Relaxed structures: GeSc2Te4

Biaxial strain was applied to GeSc2Te4 in the (001) plane. Positive strain is tensile. Indices refer to the conventional cell of the ordered crystal (I-4m2). The atoms and the rest of the lattice relaxed, so that the only stress is the imposed one.

GeSc2Te4 (I-4m2), +0.8% biaxial strain in the (001) plane, relaxed in PBEsol (ABINIT):
{"group": "I-4m2", "cell": {"a": 5.878, "c": 11.516}, "sites": [["Ge", "2a", 0, 0, 0], ["Sc", "2b", 0, 0, 0.5], ["Sc", "2d", 0, 0.5, 0.75], ["Te", "4e", 0, 0, 0.2529], ["Te", "4f", 0, 0.5, 0.0017]]}

GeSc2Te4 (I-4m2), +1.6% biaxial strain in the (001) plane, relaxed in PBEsol (ABINIT):
{"group": "I-4m2", "cell": {"a": 5.925, "c": 11.499}, "sites": [["Ge", "2a", 0, 0, 0], ["Sc", "2b", 0, 0, 0.5], ["Sc", "2d", 0, 0.5, 0.75], ["Te", "4e", 0, 0, 0.253], ["Te", "4f", 0, 0.5, 0.0016]]}

GeSc2Te4 (I-4m2), +2.4% biaxial strain in the (001) plane, relaxed in PBEsol (ABINIT):
{"group": "I-4m2", "cell": {"a": 5.972, "c": 11.48}, "sites": [["Ge", "2a", 0, 0, 0], ["Sc", "2b", 0, 0, 0.5], ["Sc", "2d", 0, 0.5, 0.75], ["Te", "4e", 0, 0, 0.2531], ["Te", "4f", 0, 0.5, 0.0015]]}

GeSc2Te4 (I-4m2), +2.4% biaxial strain in the (001) plane, other dimensions held, relaxed in PBEsol (ABINIT):
{"group": "I-4m2", "cell": {"a": 5.972, "c": 11.535}, "sites": [["Ge", "2a", 0, 0, 0], ["Sc", "2b", 0, 0, 0.5], ["Sc", "2d", 0, 0.5, 0.75], ["Te", "4e", 0, 0, 0.2533], ["Te", "4f", 0, 0.5, 0.0007]]}
